Relaxed structures: PbSi3C3Sn

One point defect at a time was put into a sheet of PbSi3C3Sn: C vacancy (site 1 of 3); Si-on-C antisite (site 2 of 3); Sn-on-Pb antisite. The perfect cell has 32 atoms. Its lattice was held, and the atoms relaxed.

A sheet of PbSi3C3Sn, relaxed in PBEsol (GPAW):
32
Lattice="6.2489 0 0 -3.1244 5.4117 0 0 0 23.6915" pbc="T T F"
Pb 0 1.804 6.535
Pb 3.124 1.804 6.535
Pb -1.562 4.51 6.535
Pb 1.562 4.51 6.535
Si 0 1.804 9.313
Si 3.124 1.804 9.313
Si -1.562 4.51 9.313
Si 1.562 4.51 9.313
C 0 0 9.921
C 3.124 0 9.921
C -1.562 2.706 9.921
C 1.562 2.706 9.921
Si 0 0 11.826
Si 3.124 0 11.826
Si -1.562 2.706 11.826
Si 1.562 2.706 11.826
C 1.562 0.902 12.433
C 4.687 0.902 12.433
C 0 3.608 12.433
C 3.124 3.608 12.433
Si 1.562 0.902 14.345
Si 4.687 0.902 14.345
Si 0 3.608 14.345
Si 3.124 3.608 14.345
C 0 0 14.934
C 3.124 0 14.934
C -1.562 2.706 14.934
C 1.562 2.706 14.934
Sn 0 0 17.156
Sn 3.124 0 17.156
Sn -1.562 2.706 17.156
Sn 1.562 2.706 17.156

A neutral C vacancy (site 1 of 3) in a sheet of PbSi3C3Sn, 32-atom cell, relaxed in PBEsol (GPAW):
31
Lattice="6.2489 0 0 -3.1244 5.4117 0 0 0 23.6915" pbc="T T F"
Pb -0.001 1.805 6.465
Pb 3.126 1.805 6.465
Pb -1.562 4.508 6.465
Pb 1.562 4.51 6.603
Si -0.009 1.809 9.24
Si 3.134 1.809 9.24
Si -1.562 4.499 9.24
Si 1.562 4.51 9.368
C 0.023 0.013 9.927
C 3.101 0.013 9.927
C -1.562 2.706 9.908
C 1.562 2.679 9.927
Si -1.562 2.706 11.78
Si 1.562 2.777 11.784
Si 0.061 5.376 11.784
Si 3.063 5.376 11.784
C 4.687 0.922 12.448
C -0.017 3.598 12.448
C 3.141 3.598 12.448
Si 4.687 0.918 14.362
Si -0.014 3.6 14.362
Si 3.139 3.6 14.362
Si 1.562 0.902 14.551
C 1.562 2.719 14.913
C 0.011 5.405 14.913
C 3.113 5.405 14.913
C -1.562 2.706 14.952
Sn -1.562 2.706 17.216
Sn 1.562 2.711 17.209
Sn 0.005 5.409 17.209
Sn 3.12 5.409 17.209

A neutral Si-on-C antisite (site 2 of 3) in a sheet of PbSi3C3Sn, 32-atom cell, relaxed in PBEsol (GPAW):
32
Lattice="6.2489 0 0 -3.1244 5.4117 0 0 0 23.6915" pbc="T T F"
Pb 0 1.801 6.275
Pb -1.565 4.511 6.275
Pb 1.565 4.511 6.275
Pb 3.124 1.804 6.579
Si 0 2.086 9.044
Si -1.318 4.369 9.044
Si 1.318 4.369 9.044
Si 3.124 1.804 9.325
Si 0 0 9.788
C 3.124 0.006 9.951
C 1.567 2.703 9.951
C 4.682 2.703 9.951
Si -1.554 2.711 11.866
Si 1.554 2.711 11.866
Si 0 5.402 11.866
Si 0 0 12.049
C 1.586 0.916 12.51
C 4.663 0.916 12.51
C 0 3.608 12.485
C 3.124 3.58 12.51
Si 1.575 0.91 14.431
Si 4.673 0.91 14.431
Si 0 3.608 14.416
Si 3.124 3.592 14.431
C 0 0 14.98
C -1.558 2.708 15.015
C 1.558 2.708 15.015
C 0 5.407 15.015
Sn 0 0 17.218
Sn -1.56 2.707 17.246
Sn 1.56 2.707 17.246
Sn 0 5.41 17.246

A neutral Sn-on-Pb antisite in a sheet of PbSi3C3Sn, 32-atom cell, relaxed in PBEsol (GPAW):
32
Lattice="6.2489 0 0 -3.1244 5.4117 0 0 0 23.6915" pbc="T T F"
Pb 3.124 1.803 6.484
Pb -1.562 4.51 6.484
Pb 1.562 4.51 6.484
Sn 0 1.804 6.729
Si 3.124 1.801 9.294
Si -1.56 4.511 9.294
Si 1.56 4.511 9.294
Si 0 1.804 9.359
C 3.124 0 9.913
C 1.568 2.709 9.923
C 4.681 2.709 9.923
C 3.124 5.405 9.923
Si 3.124 0 11.818
Si 1.565 2.708 11.827
Si 4.684 2.708 11.827
Si 3.124 5.408 11.827
C 1.563 0.902 12.43
C 4.686 0.902 12.43
C 0 3.608 12.43
C 3.124 3.608 12.437
Si 1.562 0.902 14.342
Si 4.687 0.902 14.342
Si 0 3.608 14.342
Si 3.124 3.608 14.347
C 0 0 14.934
C 3.124 0 14.932
C -1.562 2.706 14.934
C 1.562 2.706 14.934
Sn 0 0.001 17.155
Sn 3.124 0 17.152
Sn -1.561 2.705 17.155
Sn 1.561 2.705 17.155
